Crystal record: WTiMo2S8 (Pmm2)

WTiMo2S8 was built from WTiMo2Te8 (Pmm2; itself made from MoTe2 by substitution) by replacing Te by S.

rev-vdW-DF2: plane-wave DFT (VASP), gave the structure

Computing times, on virtual CPUs of a shared server
Method | k-points | One run
rev-vdW-DF2 (VASP) | 10×3×6 | 2.4 min on 6 CPUs
r2SCAN+rVV10 (VASP) | 10×3×6 | 8.2 min on 6 CPUs
One run is the wall time to compute the 12-atom cell from scratch, at fixed geometry with those k-points, plus any analysis of its bands, orbitals and charges, which differs between methods.

The density of states is a broadened average over interpolated bands, and can be 20% or more from the value at the Fermi level itself. The formation energy's elemental references include the S8 molecule.

data_WTiMo2S8
_symmetry_space_group_name_H-M 'Pmm2'
_symmetry_Int_Tables_number 25
_cell_length_a 3.194
_cell_length_b 12.153
_cell_length_c 5.569
_cell_angle_alpha 90
_cell_angle_beta 90
_cell_angle_gamma 90
loop_
_atom_site_label
_atom_site_fract_x
_atom_site_fract_y
_atom_site_fract_z
Ti1 0 0.5 0.1757
Mo1 0 0 0.8329
Mo2 0.5 0.5 0.6634
S1 0.5 0.3716 0.3324
S2 0 0.1281 0.1672
S3 0 0.3736 0.8305
S4 0.5 0.1283 0.6664
W1 0.5 0 0.3349

Property | rev-vdW-DF2
Formation energy (eV/atom) | −1.058
Volume per atom (Å³) | 18.01
Density of states within 0.4 eV of E_F (states/eV per atom) | 0.31

It has no band gap in rev-vdW-DF2, and the states at the Fermi level are mainly Mo d, Ti d and S p.